Crystal record: Au3Sn2Ge2 (C2/m)

The starting structure is a calculated one from the Alexandria database (agm005551297).

Method
The geometry is from r2SCAN (our DFT code, 500 eV cutoff) under symmetry constraints. Values from PBEsol (our DFT code) and the machine-learned potential PET-OMat-S follow a separate relaxation.

Computing times, on virtual CPUs of a shared AMD EPYC server
Method | k-points | One run
r2SCAN (our DFT code) | 9×9×6 | 2 min on 1 CPU
r2SCAN (VASP) | 9×9×6 | not given
PBEsol (our DFT code) | 9×9×6 | 1.8 min on 1 CPU
r2SCAN+SOC (our DFT code) | 9×9×6 | 76 s on 4 CPUs
MGGAC (VASP) | 9×9×6 | not given
HSE06 (our DFT code) | 9×9×6 | 55 s on 12 CPUs
PET-OMat-S | n/a | under 1 s on 1 CPU
One run is the wall time to compute the 7-atom cell from scratch, at fixed geometry with those k-points, plus any analysis of its bands, orbitals and charges, which differs between methods.

The density of states is a broadened average over interpolated bands, and can be 20% or more from the value at the Fermi level itself.

Properties
Property | r2SCAN | PBEsol | PET-OMat-S
Formation energy (eV/atom) | 0.036 | −0.054 | −0.050
Volume per atom (Å³) | 21.85 | 21.06 | 22.37
Bulk modulus (GPa) | n/a | 79 | 60
Density of states at E_F (states/eV per atom) | 0.32 | 0.33 | n/a
Shear modulus (GPa) | n/a | 13 | 9
Debye temperature from elasticity (K) | n/a | 133 | 115
Highest phonon at Γ (cm⁻¹) | n/a | 210 | 198

It has no band gap in r2SCAN. It has none in HSE06 either.

Stability
At 0 K, PBEsol finds no imaginary vibration at the zone centre. In r2SCAN it is unstable against its elements.

Structure
The crystal is monoclinic (C2/m). Its primitive cell in extended XYZ format, in Å:
7
Lattice="6.0841 -1.981 -0.1683 6.0841 1.981 -0.1683 -3.8838 0 6.4527" pbc="T T T"
Ge 2.448 0 0.474
Ge 5.837 0 5.642
Sn 2.284 0 4.184
Sn 6 0 1.932
Au 0 0 0
Au -0.65 0 3.984
Au 8.934 0 2.132